Tetragonal ScAgSi2 from first principles

ScAgSi2 was built from HfCuSi2 (P4/nmm) by replacing Cu by Ag, then replacing Hf by Sc.

How was it computed?
Structure relaxed by r2SCAN in our DFT code. Relaxed separately: the hybrid HSE06 (our DFT code), PBEsol (our DFT code) and the machine-learned potential PET-OMat-S.

Computing times, on virtual CPUs of a shared AMD EPYC server
Method | k-points | One run
r2SCAN (our DFT code) | 10×10×4 | 47 s on 1 CPU
PBEsol (our DFT code) | 10×10×4 | 29 s on 1 CPU
LAK (VASP) | 10×10×4 | not given
OFR2 (VASP) | 10×10×4 | not given
HSE06 (our DFT code) | 8×8×3 | 44 s on 4 CPUs
PET-OMat-S | n/a | under 1 s on 1 CPU
One run is the wall time to compute the 8-atom cell from scratch, at fixed geometry with those k-points, plus any analysis of its bands, orbitals and charges, which differs between methods.

r2SCAN: This metal's shear constants change too much with the k-mesh or smearing to give. HSE06 tends to make a metal's bands too wide and its moments too large, so a GGA is often nearer to measurement. The density of states is a broadened average over interpolated bands, and can be 20% or more from the value at the Fermi level itself.

What does the calculation predict?
Property | r2SCAN | HSE06 | PBEsol | PET-OMat-S
Formation energy (eV/atom) | −0.230 | −0.231 | −0.353 | −0.261
Volume per atom (Å³) | 16.92 | 16.85 | 16.37 | 17.06
Bulk modulus (GPa) | 94 | 98 | 102 | n/a
Density of states at E_F (states/eV per atom) | 0.43 | 0.38 | 0.45 | n/a
Shear modulus (GPa) | n/a | n/a | 55 | n/a
Debye temperature from elasticity (K) | n/a | n/a | 419 | n/a
Highest phonon at Γ (cm⁻¹) | n/a | 321 | 322 | 307

It has no band gap in r2SCAN, and the states at the Fermi level are mainly Si p and Sc d. It has none in HSE06 either.

What is known of its stability?
At 0 K, PBEsol finds no imaginary vibration at the zone centre, though PET-OMat-S finds almost no stiffness against one strain.

Where are the atoms?
Tetragonal, P4/nmm (No. 129, origin choice 1), with a = 3.866 Å, c = 9.057 Å
Si 2b (0, 0, 1/2), 2c (0, 1/2, 0.206)
Ag 2a (0, 0, 0)
Sc 2c (1/2, 0, 0.269)